Relaxed structures: MgCu2SiSSe3

The Mg and Cu atoms of MgCu2SiSSe3 were arranged in different patterns on the sites that they share. All patterns used one cell of 16 atoms with 6 of these sites, and the atoms and the lattice relaxed.

MgCu2SiSSe3 (Cm), Cm order with 67% unlike pairs, relaxed in HSE06:
{"group": "Cm", "cell": {"a": 7.941, "b": 7.97, "c": 6.672, "beta": 125.99}, "sites": [["Cu", "4b", 0.0006, 0.2365, 0.0009], ["Mg", "2a", 0.0176, 0.5, 0.5247], ["S", "2a", 0.4025, 0.5, 0.7569], ["Se", "2a", 0.3575, 0, 0.7714], ["Se", "4b", 0.3786, 0.2714, 0.2618], ["Si", "2a", 0.0011, 0, 0.5172]]}

MgCu2SiSSe3 (Cm), Cm order with 67% unlike pairs, relaxed in PBEsol:
{"group": "Cm", "cell": {"a": 7.91, "b": 7.907, "c": 6.573, "beta": 126.44}, "sites": [["Cu", "4b", 0, 0.236, 0.9998], ["Mg", "2a", 0.0199, 0.5, 0.5284], ["S", "2a", 0.4064, 0.5, 0.7661], ["Se", "2a", 0.3623, 0, 0.7793], ["Se", "4b", 0.374, 0.2694, 0.2527], ["Si", "2a", 0.0005, 0, 0.5167]]}

MgCu2SiSSe3 (Cm), Cm order with 67% unlike pairs, relaxed in r2SCAN:
{"group": "Cm", "cell": {"a": 7.923, "b": 7.937, "c": 6.629, "beta": 126.18}, "sites": [["Cu", "4b", 0, 0.2358, 0], ["Mg", "2a", 0.0185, 0.5, 0.5262], ["S", "2a", 0.4043, 0.5, 0.7616], ["Se", "2a", 0.3603, 0, 0.775], ["Se", "4b", 0.3765, 0.2702, 0.2577], ["Si", "2a", 0.001, 0, 0.5173]]}

MgCu2SiSSe3 (Cm), Cm order with 67% unlike pairs, relaxed in r2SCAN+D4:
{"group": "Cm", "cell": {"a": 7.895, "b": 7.908, "c": 6.6, "beta": 126.23}, "sites": [["Cu", "4b", 0.0001, 0.2359, 0], ["Mg", "2a", 0.4812, 0, 0.4734], ["S", "2a", 0.0959, 0, 0.2382], ["Se", "2a", 0.1391, 0.5, 0.2248], ["Se", "4b", 0.1237, 0.2302, 0.7426], ["Si", "2a", 0.499, 0.5, 0.4829]]}

MgCu2SiSSe3 (P1), P1 order with 67% unlike pairs, relaxed in HSE06:
16
Lattice="2.827 2.7715 -5.5414 -2.7519 -2.823 -5.5284 -5.5375 5.5521 -0.0089" pbc="T T T"
Cu -1.368 1.408 -8.174
Si -4.049 4.087 -8.221
S -2.763 2.883 -6.977
Se -5.44 5.365 -6.919
Mg -4.054 1.407 -5.514
Cu -6.96 4.041 -5.541
Cu -1.402 4.062 -5.543
Mg -4.033 6.981 -5.525
Se -2.61 -0.029 -3.985
Se -5.629 2.717 -3.986
Se -0.071 2.738 -3.988
Se -2.589 5.544 -3.996
Si -1.318 1.337 -2.682
Cu -4.174 4.21 -2.643
S -0.032 0.132 -1.438
Se -2.709 2.614 -1.38

MgCu2SiSSe3 (P1), P1 order with 67% unlike pairs, relaxed in PBEsol:
16
Lattice="2.78 2.744 -5.536 -2.7022 -2.7776 -5.5124 -5.4294 5.4675 -0.0155" pbc="T T T"
Si -3.967 4.037 -8.216
Cu -1.341 1.396 -8.145
S -2.647 2.844 -6.97
Se -5.385 5.305 -6.901
Mg -3.96 1.401 -5.514
Cu -6.834 3.978 -5.533
Cu -1.378 4.005 -5.537
Mg -3.934 6.895 -5.533
Se -2.581 -0.08 -3.978
Se -5.511 2.728 -3.987
Se -0.055 2.755 -3.991
Se -2.554 5.415 -3.997
Si -1.292 1.32 -2.684
Cu -4.094 4.146 -2.629
S 0.029 0.127 -1.438
Se -2.709 2.588 -1.369

MgCu2SiSSe3 (P1), P1 order with 67% unlike pairs, relaxed in r2SCAN:
16
Lattice="2.8021 2.7571 -5.5411 -2.7282 -2.7996 -5.524 -5.4855 5.5107 -0.0135" pbc="T T T"
Cu -1.358 1.406 -8.161
Si -4.011 4.063 -8.224
S -2.708 2.862 -6.976
Se -5.417 5.338 -6.916
Mg -4.011 1.402 -5.517
Cu -6.901 4.007 -5.544
Cu -1.393 4.03 -5.545
Mg -3.989 6.936 -5.532
Se -2.597 -0.053 -3.986
Se -5.569 2.724 -3.992
Se -0.061 2.747 -3.994
Se -2.574 5.481 -4.002
Si -1.305 1.329 -2.684
Cu -4.138 4.183 -2.635
S -0.002 0.128 -1.437
Se -2.711 2.604 -1.376

MgCu2SiSSe3 (P1), P1 order with 67% unlike pairs, relaxed in r2SCAN+D4:
16
Lattice="2.7886 2.7463 -5.5221 -2.7159 -2.7869 -5.5047 -5.459 5.4866 -0.0147" pbc="T T T"
Si -3.992 4.047 -8.197
Cu -1.351 1.399 -8.131
S -2.693 2.849 -6.953
Se -5.394 5.318 -6.89
Mg -3.991 1.398 -5.5
Cu -6.869 3.99 -5.525
Cu -1.388 4.013 -5.526
Mg -3.968 6.908 -5.516
Se -2.588 -0.054 -3.974
Se -5.54 2.714 -3.981
Se -0.058 2.738 -3.982
Se -2.566 5.456 -3.99
Si -1.299 1.324 -2.676
Cu -4.117 4.163 -2.625
S 0 0.126 -1.432
Se -2.7 2.595 -1.369

MgCu2SiSSe3 (P1), P1 order with 50% unlike pairs, relaxed in PBEsol:
16
Lattice="2.8332 2.7455 -5.4176 -2.7202 -2.8097 -5.392 -5.514 5.5149 0.0181" pbc="T T T"
Cu -1.315 1.466 -7.951
Si -3.956 4.025 -7.966
S -2.747 2.747 -6.72
Se -5.452 5.316 -6.745
Cu -1.391 3.981 -5.474
Cu -3.95 1.418 -5.386
Mg 1.397 1.471 -5.395
Cu -1.4 -1.457 -5.332
Se -5.569 2.569 -4.021
Se -2.527 5.532 -4.002
Se -2.673 -0.001 -3.948
Se -0.076 2.809 -3.851
Si -1.35 1.332 -2.644
Mg -4.097 4.081 -2.573
S -0.02 0.171 -1.346
Se -2.576 2.583 -1.154

MgCu2SiSSe3 (P1), P1 order with 50% unlike pairs, relaxed in r2SCAN:
16
Lattice="2.8469 2.7615 -5.4578 -2.7391 -2.8208 -5.4323 -5.5474 5.5428 0.0126" pbc="T T T"
Cu -1.341 1.48 -8.017
Si -3.99 4.057 -8.027
S -2.787 2.788 -6.785
Se -5.464 5.35 -6.799
Cu -1.397 4.001 -5.513
Cu -1.41 -1.462 -5.379
Cu -3.976 1.427 -5.427
Mg 1.419 1.468 -5.43
Se -2.676 0.014 -3.966
Se -5.611 2.585 -4.029
Se -2.546 5.572 -4.015
Se -0.077 2.788 -3.888
Si -1.359 1.337 -2.664
Mg -4.123 4.108 -2.601
S -0.037 0.162 -1.367
Se -2.594 2.599 -1.196

MgCu2SiSSe3 (P1), P1 order with 50% unlike pairs, relaxed in r2SCAN+D4:
16
Lattice="2.8357 2.7509 -5.4344 -2.728 -2.8092 -5.4084 -5.5242 5.5196 0.0124" pbc="T T T"
Cu -1.331 1.47 -7.98
Si -3.972 4.04 -7.993
S -2.773 2.772 -6.755
Se -5.442 5.329 -6.768
Cu -1.393 3.988 -5.488
Cu -1.405 -1.458 -5.355
Cu -3.961 1.422 -5.404
Mg 1.412 1.465 -5.408
Se -2.668 0.011 -3.951
Se -5.585 2.576 -4.013
Se -2.539 5.549 -4
Se -0.075 2.781 -3.872
Si -1.354 1.332 -2.654
Mg -4.105 4.091 -2.589
S -0.034 0.16 -1.361
Se -2.584 2.59 -1.187

MgCu2SiSSe3 (Cm), Cm order with 50% unlike pairs, relaxed in HSE06:
{"group": "Cm", "cell": {"a": 11.029, "b": 7.937, "c": 7.844, "beta": 90.48}, "sites": [["Cu", "2a", 0.237, 0.5, 0.2483], ["Cu", "2a", 0.2409, 0, 0.772], ["Cu", "4b", 0.0054, 0.2368, 0.9985], ["Mg", "4b", 0.4941, 0.2421, 0.498], ["S", "2a", 0.1232, 0, 0.0162], ["S", "2a", 0.1334, 0.5, 0.5157], ["Se", "2a", 0.1165, 0.5, 0.9808], ["Se", "2a", 0.1323, 0, 0.4829], ["Se", "4b", 0.3596, 0.2375, 0.2342], ["Se", "4b", 0.36, 0.264, 0.759], ["Si", "2a", 0.2411, 0.5, 0.7524], ["Si", "2a", 0.242, 0, 0.2312]]}

MgCu2SiSSe3 (Cm), Cm order with 50% unlike pairs, relaxed in PBEsol:
{"group": "Cm", "cell": {"a": 10.996, "b": 7.808, "c": 7.718, "beta": 90.39}, "sites": [["Cu", "2a", 0.236, 0.5, 0.2517], ["Cu", "2a", 0.2397, 0, 0.7711], ["Cu", "4b", 0.006, 0.2362, 0.9982], ["Mg", "4b", 0.4939, 0.2416, 0.4969], ["S", "2a", 0.1199, 0, 0.0087], ["S", "2a", 0.1358, 0.5, 0.5113], ["Se", "2a", 0.114, 0.5, 0.989], ["Se", "2a", 0.1345, 0, 0.4881], ["Se", "4b", 0.3598, 0.2438, 0.2292], ["Se", "4b", 0.3609, 0.258, 0.7636], ["Si", "2a", 0.2415, 0.5, 0.7553], ["Si", "2a", 0.2418, 0, 0.2277]]}

MgCu2SiSSe3 (Cm), Cm order with 50% unlike pairs, relaxed in r2SCAN:
{"group": "Cm", "cell": {"a": 11.017, "b": 7.872, "c": 7.784, "beta": 90.42}, "sites": [["Cu", "2a", 0.2599, 0.5, 0.2279], ["Cu", "2a", 0.2638, 0, 0.7498], ["Cu", "4b", 0.4944, 0.264, 0.0018], ["Mg", "4b", 0.0057, 0.2579, 0.5026], ["S", "2a", 0.3655, 0, 0.4868], ["S", "2a", 0.3785, 0.5, 0.9877], ["Se", "2a", 0.3669, 0.5, 0.5143], ["Se", "2a", 0.3847, 0, 0.015], ["Se", "4b", 0.1394, 0.2391, 0.2391], ["Se", "4b", 0.1401, 0.2592, 0.7679], ["Si", "2a", 0.2581, 0.5, 0.7708], ["Si", "2a", 0.2587, 0, 0.2461]]}

MgCu2SiSSe3 (Cm), Cm order with 50% unlike pairs, relaxed in r2SCAN+D4:
{"group": "Cm", "cell": {"a": 10.976, "b": 7.839, "c": 7.748, "beta": 90.4}, "sites": [["Cu", "2a", 0.26, 0.5, 0.2289], ["Cu", "2a", 0.2639, 0, 0.7493], ["Cu", "4b", 0.4944, 0.264, 0.0017], ["Mg", "4b", 0.0057, 0.2581, 0.5026], ["S", "2a", 0.3656, 0, 0.487], ["S", "2a", 0.3786, 0.5, 0.9883], ["Se", "2a", 0.367, 0.5, 0.514], ["Se", "2a", 0.385, 0, 0.0143], ["Se", "4b", 0.1393, 0.2395, 0.239], ["Se", "4b", 0.14, 0.2587, 0.7679], ["Si", "2a", 0.2581, 0.5, 0.771], ["Si", "2a", 0.2586, 0, 0.2458]]}
